Relaxed structures: Zr3Cu

In Zr3Cu, every Zr atom was replaced by Sc, Ti or Hf. Each began in the structure of Zr3Cu, and the atoms and the lattice relaxed within its symmetry.

Zr3Cu (Pm-3m), unstable to distortion according to a learned potential, relaxed in r2SCAN (VASP):
{"group": "Pm-3m", "cell": {"a": 4.302}, "sites": [["Cu", "1a", 0, 0, 0], ["Zr", "3c", 0, 0.5, 0.5]]}

Zr3Cu (Pm-3m), unstable to distortion according to a learned potential, relaxed in PBEsol (GPAW):
{"group": "Pm-3m", "cell": {"a": 4.245}, "sites": [["Cu", "1a", 0, 0, 0], ["Zr", "3c", 0, 0.5, 0.5]]}

Zr3Cu (Pm-3m), unstable to distortion according to a learned potential, relaxed in optB88-vdW (VASP):
{"group": "Pm-3m", "cell": {"a": 4.301}, "sites": [["Cu", "1a", 0, 0, 0], ["Zr", "3c", 0, 0.5, 0.5]]}

Sc3Cu (Pm-3m), unstable to distortion according to a learned potential, relaxed in r2SCAN (VASP):
{"group": "Pm-3m", "cell": {"a": 4.339}, "sites": [["Cu", "1a", 0, 0, 0], ["Sc", "3c", 0, 0.5, 0.5]]}

Sc3Cu (Pm-3m), unstable to distortion according to a learned potential, relaxed in PBEsol (GPAW):
{"group": "Pm-3m", "cell": {"a": 4.277}, "sites": [["Cu", "1a", 0, 0, 0], ["Sc", "3c", 0, 0.5, 0.5]]}

Sc3Cu (Pm-3m), unstable to distortion according to a learned potential, relaxed in optB88-vdW (VASP):
{"group": "Pm-3m", "cell": {"a": 4.306}, "sites": [["Cu", "1a", 0, 0, 0], ["Sc", "3c", 0, 0.5, 0.5]]}

Ti3Cu (Pm-3m), relaxed in r2SCAN (VASP):
{"group": "Pm-3m", "cell": {"a": 3.963}, "sites": [["Cu", "1a", 0, 0, 0], ["Ti", "3c", 0, 0.5, 0.5]]}

Ti3Cu (Pm-3m), relaxed in PBEsol (GPAW):
{"group": "Pm-3m", "cell": {"a": 3.92}, "sites": [["Cu", "1a", 0, 0, 0], ["Ti", "3c", 0, 0.5, 0.5]]}

Ti3Cu (Pm-3m), relaxed in optB88-vdW (VASP):
{"group": "Pm-3m", "cell": {"a": 3.955}, "sites": [["Cu", "1a", 0, 0, 0], ["Ti", "3c", 0, 0.5, 0.5]]}

Hf3Cu (Pm-3m), unstable to distortion according to a learned potential, relaxed in r2SCAN (VASP):
{"group": "Pm-3m", "cell": {"a": 4.247}, "sites": [["Cu", "1a", 0, 0, 0], ["Hf", "3c", 0, 0.5, 0.5]]}

Hf3Cu (Pm-3m), unstable to distortion according to a learned potential, relaxed in PBEsol (GPAW):
{"group": "Pm-3m", "cell": {"a": 4.22}, "sites": [["Cu", "1a", 0, 0, 0], ["Hf", "3c", 0, 0.5, 0.5]]}

Hf3Cu (Pm-3m), unstable to distortion according to a learned potential, relaxed in optB88-vdW (VASP):
{"group": "Pm-3m", "cell": {"a": 4.255}, "sites": [["Cu", "1a", 0, 0, 0], ["Hf", "3c", 0, 0.5, 0.5]]}

Ti3Cu (Pm-3m), held on the lattice of Zr3Cu, spin-polarized, relaxed in r2SCAN (VASP):
{"group": "Pm-3m", "cell": {"a": 4.302}, "sites": [["Cu", "1a", 0, 0, 0], ["Ti", "3c", 0, 0.5, 0.5]]}

Ti3Cu (Pm-3m), held on the lattice of Zr3Cu, spin-polarized, relaxed in PBEsol (GPAW):
{"group": "Pm-3m", "cell": {"a": 4.245}, "sites": [["Cu", "1a", 0, 0, 0], ["Ti", "3c", 0, 0.5, 0.5]]}

Ti3Cu (Pm-3m), held on the lattice of Zr3Cu, spin-polarized, relaxed in optB88-vdW (VASP):
{"group": "Pm-3m", "cell": {"a": 4.301}, "sites": [["Cu", "1a", 0, 0, 0], ["Ti", "3c", 0, 0.5, 0.5]]}
